Crystal record: Au6CdAs (Pmm2)

Au6CdAs was modelled from Au6InBi (Pmm2) by replacing In by Ga, then replacing Ga by Cd, then replacing Bi by As.

The geometry is from PBEsol (our DFT code, 420 eV cutoff) under symmetry constraints. Values from the machine-learned potential PET-OMat-S and r2SCAN (our DFT code) follow a separate relaxation.

Computing times, on virtual CPUs of a shared AMD EPYC server
Method | k-points | One run
PBEsol (our DFT code) | 8×6×7 | 82 s on 1 CPU
MS-PBEl (VASP) | 8×6×7 | not given
r2SCAN (our DFT code) | 8×6×7 | 1.7 min on 1 CPU
PET-OMat-S | n/a | under 1 s on 1 CPU
One run is the wall time to compute the 8-atom cell from scratch, at fixed geometry with those k-points, plus any analysis of its bands, orbitals and charges, which differs between methods.

A machine-learned potential finds that this structure, once disturbed, distorts and gains at least 12 meV per atom. The density of states is a broadened average over interpolated bands, and can be 20% or more from the value at the Fermi level itself.

Formation energy (eV/atom): PBEsol gives −0.008, PET-OMat-S gives 0.003, r2SCAN gives 0.020
Volume per atom (Å³): PBEsol gives 17.43, PET-OMat-S gives 18.58, r2SCAN gives 18.05
Density of states at E_F (states/eV per atom): PBEsol gives 0.28, r2SCAN gives 0.26
Highest phonon at Γ (cm⁻¹): PBEsol gives 151, PET-OMat-S gives 135, r2SCAN gives 140

It has no band gap in PBEsol.

At 0 K, PBEsol finds a vibration that is very soft or unstable.

data_Au6CdAs
_symmetry_space_group_name_H-M 'Pmm2'
_symmetry_Int_Tables_number 25
_cell_length_a 4.717
_cell_length_b 5.833
_cell_length_c 5.068
_cell_angle_alpha 90
_cell_angle_beta 90
_cell_angle_gamma 90
loop_
_atom_site_label
_atom_site_fract_x
_atom_site_fract_y
_atom_site_fract_z
Cd1 0 0.5 0.045
Au1 0 0 0.0426
Au2 0.5 0.5 0.3801
Au3 0 0.2481 0.5438
Au4 0.5 0.2496 0.8768
As1 0.5 0 0.3694